Computed properties of Ca2AlSi3 (Imm2)

The starting structure is a calculated one from the Alexandria database (agm005825379).

Our DFT code relaxed the cell in r2SCAN, with our DFT code's soft PAW datasets, plane waves to 500 eV, Gaussian smearing of 0.1 eV. A copy was also relaxed with PBEsol (our DFT code).

Computing times, on virtual CPUs of a shared AMD EPYC server
Method | k-points | One run
r2SCAN (our DFT code) | 9×9×9 | 95 s on 1 CPU
PBEsol (our DFT code) | 9×9×9 | 52 s on 1 CPU
MS2 (GPAW) | 9×9×9 | not given
HSE06 (our DFT code) | 7×7×7 | 70 s on 4 CPUs
HISS (our DFT code) | 7×7×7 | 66 s on 4 CPUs
One run is the wall time to compute the 6-atom cell from scratch, at fixed geometry with those k-points, plus any analysis of its bands, orbitals and charges, which differs between methods.

The plasma energy is the unscreened one, from the bands' slopes on the Fermi surface, which was sampled on a fine grid of its own, and not on the k-mesh. It is not the plasmon's energy, which is shifted by transitions between bands. Among metals that have been measured, Drude fits to optical data mostly come within 10% of such values for simple and noble metals. They are up to about 40% lower for transition metals and their compounds, and lower still for strongly correlated ones. The mean over directions is a root mean square. The resistivity is only the part that phonons cause in a perfect, ordered crystal, by the Boltzmann equation with harmonic phonons and no thermal expansion. In tests, half of 74 compounds measured 1.1 to 2 times r2SCAN's value, or 1.2 to 2.1 times PBEsol's, in part from their defects. A quarter measured more, carbides often several times as much, and a few about a third less than was computed. The mean over directions is the inverse of the mean conductivity, and is near a polycrystal's value.

data_Ca2AlSi3
_symmetry_space_group_name_H-M 'Imm2'
_symmetry_Int_Tables_number 44
_cell_length_a 4.188
_cell_length_b 4.256
_cell_length_c 14.173
_cell_angle_alpha 90
_cell_angle_beta 90
_cell_angle_gamma 90
loop_
_atom_site_label
_atom_site_fract_x
_atom_site_fract_y
_atom_site_fract_z
Al1 0 0 0.4109
Si1 0 0 0.5804
Si2 0 0.5 0.3253
Si3 0 0.5 0.1622
Ca1 0 0 0.0006
Ca2 0.5 0 0.239

At 0 K, r2SCAN finds no imaginary vibration in a supercell of 162 atoms.

Property | Method and value
Formation energy (eV/atom) | r2SCAN gives −0.422, PBEsol gives −0.416
Volume per atom (Å³) | r2SCAN gives 21.05, PBEsol gives 20.55
Resistivity from phonons at 300 K (mean over directions), in μΩ cm | r2SCAN gives 34.1, PBEsol gives 37.4
Drude plasma energy (mean over directions), in eV | r2SCAN gives 4.19, PBEsol gives 4.15

It has no band gap in r2SCAN. It has none in HSE06 or HISS either.